Relaxed structures: Ti2Cl3Br3

In Ti2Cl3Br3, every Cl atom was replaced by H, F or I. Each began in the structure of Ti2Cl3Br3, and the atoms and the lattice relaxed within its symmetry.

Ti2Cl3Br3 (Amm2), relaxed in rev-vdW-DF2 (VASP):
{"group": "Amm2", "cell": {"a": 5.801, "b": 11.094, "c": 6.444}, "sites": [["Br", "2a", 0, 0, 0.6718], ["Br", "4e", 0.5, 0.1634, 0.8471], ["Cl", "2b", 0.5, 0, 0.2964], ["Cl", "4d", 0, 0.1512, 0.1611], ["Ti", "4c", 0.2346, 0, 0.0016]]}

Ti2H3Br3 (Amm2), spin-polarized, relaxed in r2SCAN+D3(BJ) (GPAW):
{"group": "Amm2", "cell": {"a": 5.322, "b": 8.122, "c": 7.998}, "sites": [["Br", "2a", 0, 0, 0.7347], ["Br", "4e", 0.5, 0.2456, 0.4358], ["H", "2b", 0.5, 0, 0.1657], ["H", "4d", 0, 0.1273, 0.1048], ["Ti", "4c", 0.2436, 0, 0.0031]]}

Ti2F3Br3 (Amm2), relaxed in r2SCAN+D3(BJ) (GPAW):
{"group": "Amm2", "cell": {"a": 5.363, "b": 10.393, "c": 6.61}, "sites": [["Br", "2a", 0, 0, 0.6861], ["Br", "4e", 0.5, 0.1901, 0.8863], ["F", "2b", 0.5, 0, 0.2434], ["F", "4d", 0, 0.1182, 0.1318], ["Ti", "4c", 0.2581, 0, 0.0111]]}

Ti2I3Br3 (Amm2), relaxed in r2SCAN+D3(BJ) (GPAW):
{"group": "Amm2", "cell": {"a": 6.172, "b": 11.952, "c": 6.979}, "sites": [["Br", "2a", 0, 0, 0.7059], ["Br", "4e", 0.5, 0.1512, 0.8334], ["I", "2b", 0.5, 0, 0.3296], ["I", "4d", 0, 0.165, 0.1488], ["Ti", "4c", 0.2748, 0, 0.994]]}
